Relaxed structures: CuAlO2

Films of CuAlO2 with (100) faces were cut to different thicknesses. Each has the bulk's composition, and bare surfaces. Indices refer to the conventional cell of the ordered crystal (Pna21). The in-plane lattice was held at the bulk's, and all atoms relaxed.

The (100) surface of CuAlO2 (Pna21), 5.2 Å film, relaxed in PBEsol (VASP):
16
Lattice="6.3262 0 0 0 5.296 0 0 0 16.5069" pbc="T T F"
O 2.531 1.621 6.706
O 3.795 4.269 6.705
Cu 5.174 0.295 7.039
Cu 1.152 2.943 7.039
O 5.607 2.223 7.342
Al 3.854 2.604 7.315
O 0.719 4.871 7.342
Al 2.472 5.252 7.315
O 3.882 2.223 9.165
Al 5.635 2.604 9.192
O 2.444 4.871 9.165
Al 0.691 5.252 9.192
Cu 4.315 0.295 9.468
Cu 2.011 2.943 9.468
O 0.632 1.621 9.801
O 5.695 4.269 9.801

The (100) surface of CuAlO2 (Pna21), 7.8 Å film, relaxed in PBEsol (VASP):
24
Lattice="6.3262 0 0 0 5.296 0 0 0 19.1118" pbc="T T F"
O 3.518 4.383 6.27
O 0.498 4.683 6.272
O 2.321 1.66 6.357
Cu 0.865 2.872 6.401
Al 3.585 2.765 6.76
Al 2.085 5.259 6.794
Cu 5.659 0.625 6.941
O 4.845 2.109 7.754
O 2.179 5.053 8.593
Cu 3.967 4.938 9.057
Al 5.453 2.655 9.354
O 5.729 4.41 9.395
O 0.597 1.762 9.717
Al 0.874 0.007 9.758
Cu 2.359 2.29 10.054
O 4.147 2.405 10.518
O 1.481 4.757 11.358
Cu 0.667 3.273 12.171
Al 4.242 2.611 12.317
Al 2.742 0.117 12.351
Cu 5.461 0.224 12.711
O 2.809 1.735 12.842
O 5.828 2.035 12.839
O 4.005 4.308 12.755

The (100) surface of CuAlO2 (Pna21), 10.4 Å film, relaxed in PBEsol (VASP):
32
Lattice="6.3262 0 0 0 5.296 0 0 0 21.7167" pbc="T T F"
O 0.601 4.681 6.125
O 3.612 4.393 6.165
O 2.424 1.66 6.254
Cu 0.965 2.871 6.269
Al 3.678 2.775 6.655
Al 2.172 5.259 6.681
Cu 5.762 0.627 6.786
O 4.98 2.128 7.598
O 2.241 5.043 8.491
Cu 4.023 4.929 8.937
Al 5.619 2.714 9.169
O 5.812 4.479 9.214
O 0.792 1.873 9.512
Al 0.945 0.099 9.632
Cu 2.604 2.308 9.748
O 4.38 2.317 10.378
O 1.217 4.965 11.339
Cu 5.768 4.956 11.968
Al 4.108 2.747 12.085
O 3.955 4.521 12.205
Al 2.456 0.066 12.548
O 2.649 1.831 12.503
Cu 0.86 2.281 12.779
O 5.404 2.395 13.225
O 1.816 4.776 14.118
Cu 2.599 3.275 14.931
Al 5.335 2.611 15.035
Al 0.515 0.127 15.062
Cu 4.128 0.223 15.448
O 5.587 4.308 15.462
O 0.449 1.745 15.552
O 3.764 2.033 15.592

The (100) surface of CuAlO2 (Pna21), 13.0 Å film, relaxed in PBEsol (VASP):
40
Lattice="6.3262 0 0 0 5.296 0 0 0 24.3216" pbc="T T F"
O 0.362 4.885 6.083
O 3.145 4.476 6.169
Cu 4.916 4.955 6.196
Cu 0.485 3.024 6.485
O 2.028 1.846 6.646
Al 3.384 2.886 6.849
Al 1.798 0.117 6.86
O 4.899 2.249 7.388
O 1.908 4.987 8.626
Al 5.386 2.673 9.031
Cu 3.699 4.829 9.087
O 5.518 4.424 9.295
O 0.487 1.809 9.593
Cu 2.312 2.303 9.629
Al 0.604 0.037 9.79
O 4.109 2.18 10.162
O 0.905 4.936 11.509
Al 3.966 2.73 11.85
Cu 1.091 3.007 11.865
O 3.793 4.492 11.889
O 2.533 1.844 12.432
Al 2.36 0.082 12.471
Cu 5.235 0.359 12.457
O 5.421 2.288 12.812
O 2.217 4.828 14.16
Al 5.723 2.685 14.531
O 5.84 4.457 14.729
Cu 4.014 4.951 14.692
O 0.808 1.776 15.026
Cu 2.627 2.181 15.235
Al 0.94 0.025 15.291
O 4.418 2.339 15.696
O 1.427 4.897 16.934
Al 2.942 0.238 17.472
Al 4.529 2.765 17.462
O 4.299 4.494 17.676
Cu 5.841 0.376 17.837
Cu 1.411 2.307 18.126
O 3.181 1.828 18.152
O 5.964 2.237 18.239
